Relaxed structures: Sr3Ti2O7

The amount of Ag in Sr3Ti2O7 was varied, by putting it in place of one Ti atom in cells of 60 and 24 atoms. In each cell the atoms and the lattice relaxed.

Ag substituting for Ti in Sr3Ti2O7 (I4/mmm), 10% Ag, spin-polarized, relaxed in PBEsol:
{"group": "I4", "cell": {"a": 8.731, "c": 20.175}, "sites": [["Ag", "2a", 0, 0, 0.2018], ["O", "2a", 0, 0, 0.1026], ["O", "2a", 0, 0, 0.2998], ["O", "2a", 0, 0, 0.4934], ["O", "4b", 0, 0.5, 0.2037], ["O", "4b", 0, 0.5, 0.3966], ["O", "8c", 0.0936, 0.297, 0.6054], ["O", "8c", 0.0973, 0.2997, 0.8007], ["O", "8c", 0.099, 0.8019, 0.7044], ["O", "8c", 0.0991, 0.3001, 0.9945], ["O", "8c", 0.0997, 0.8004, 0.3964], ["O", "8c", 0.1004, 0.8002, 0.8968], ["O", "8c", 0.107, 0.7918, 0.2032], ["Sr", "2a", 0, 0, 0.6157], ["Sr", "2a", 0, 0, 0.8001], ["Sr", "2a", 0, 0, 0.9831], ["Sr", "8c", 0.1, 0.2995, 0.2998], ["Sr", "8c", 0.1005, 0.3027, 0.484], ["Sr", "8c", 0.1008, 0.3003, 0.1161], ["Ti", "2a", 0, 0, 0.4003], ["Ti", "8c", 0.0963, 0.2993, 0.7017], ["Ti", "8c", 0.1, 0.3, 0.8974]]}

Ag substituting for Ti in Sr3Ti2O7 (I4/mmm), 10% Ag, spin-polarized, relaxed in r2SCAN:
{"group": "I4", "cell": {"a": 8.768, "c": 20.311}, "sites": [["Ag", "2a", 0, 0, 0.602], ["O", "2a", 0, 0, 0.5031], ["O", "2a", 0, 0, 0.6996], ["O", "2a", 0, 0, 0.8931], ["O", "4b", 0, 0.5, 0.1038], ["O", "4b", 0, 0.5, 0.2965], ["O", "8c", 0.094, 0.2972, 0.0061], ["O", "8c", 0.0977, 0.2998, 0.2008], ["O", "8c", 0.0991, 0.8017, 0.1045], ["O", "8c", 0.0993, 0.2999, 0.3939], ["O", "8c", 0.0996, 0.8006, 0.7963], ["O", "8c", 0.1004, 0.8001, 0.2966], ["O", "8c", 0.1065, 0.7915, 0.6033], ["Sr", "2a", 0, 0, 0.0158], ["Sr", "2a", 0, 0, 0.2001], ["Sr", "2a", 0, 0, 0.3829], ["Sr", "8c", 0.0998, 0.299, 0.6997], ["Sr", "8c", 0.1007, 0.3029, 0.8842], ["Sr", "8c", 0.1008, 0.3, 0.5161], ["Ti", "2a", 0, 0, 0.8006], ["Ti", "8c", 0.0962, 0.2993, 0.102], ["Ti", "8c", 0.0999, 0.3, 0.2971]]}

Ag substituting for Ti in Sr3Ti2O7 (I4/mmm), 10% Ag, spin-polarized, relaxed in HSE06:
{"group": "I4", "cell": {"a": 8.747, "c": 20.25}, "sites": [["Ag", "2a", 0, 0, 0.602], ["O", "2a", 0, 0, 0.504], ["O", "2a", 0, 0, 0.699], ["O", "2a", 0, 0, 0.8928], ["O", "4b", 0, 0.5, 0.1038], ["O", "4b", 0, 0.5, 0.2967], ["O", "8c", 0.094, 0.2972, 0.0065], ["O", "8c", 0.0981, 0.3001, 0.2008], ["O", "8c", 0.0992, 0.8016, 0.1045], ["O", "8c", 0.0993, 0.2998, 0.3935], ["O", "8c", 0.0996, 0.8007, 0.7964], ["O", "8c", 0.1003, 0.8001, 0.2966], ["O", "8c", 0.106, 0.7918, 0.6029], ["Sr", "2a", 0, 0, 0.0159], ["Sr", "2a", 0, 0, 0.2001], ["Sr", "2a", 0, 0, 0.3829], ["Sr", "8c", 0.0997, 0.2989, 0.6997], ["Sr", "8c", 0.1008, 0.3032, 0.8842], ["Sr", "8c", 0.1009, 0.3003, 0.5161], ["Ti", "2a", 0, 0, 0.801], ["Ti", "8c", 0.0965, 0.2993, 0.102], ["Ti", "8c", 0.1001, 0.3, 0.2971]]}

Ag substituting for Ti in Sr3Ti2O7 (I4/mmm), 25% Ag, spin-polarized, relaxed in PBEsol:
24
Lattice="-3.9116 3.9101 0.0125 -3.9222 -3.9208 -0.0048 1.9513 1.9825 10.1442" pbc="T T T"
O -1.888 -1.884 0.046
Sr -3.954 0.029 0.036
Sr -0.044 0.027 0.033
O -2.06 1.853 0.055
O -3.935 -1.97 1.918
O -5.868 -0.006 1.921
Ti -1.987 -1.935 1.983
Ti -1.986 1.977 2.036
O -1.987 0.008 2.053
O -3.921 1.977 2.058
Sr -3.957 -0.007 3.729
Sr -0.001 0.033 3.748
O -5.944 1.88 3.949
O -1.902 2.026 3.943
O -3.871 0.091 6.14
O -0.117 -0.046 6.199
Sr -1.965 1.932 6.408
Sr -5.843 1.969 6.398
O 0.221 1.913 8.124
O -2.045 3.697 8.131
Ag -3.937 0.018 8.182
Ti -0.016 0.025 8.158
O -1.908 0.263 8.31
O -4.169 2.044 8.312
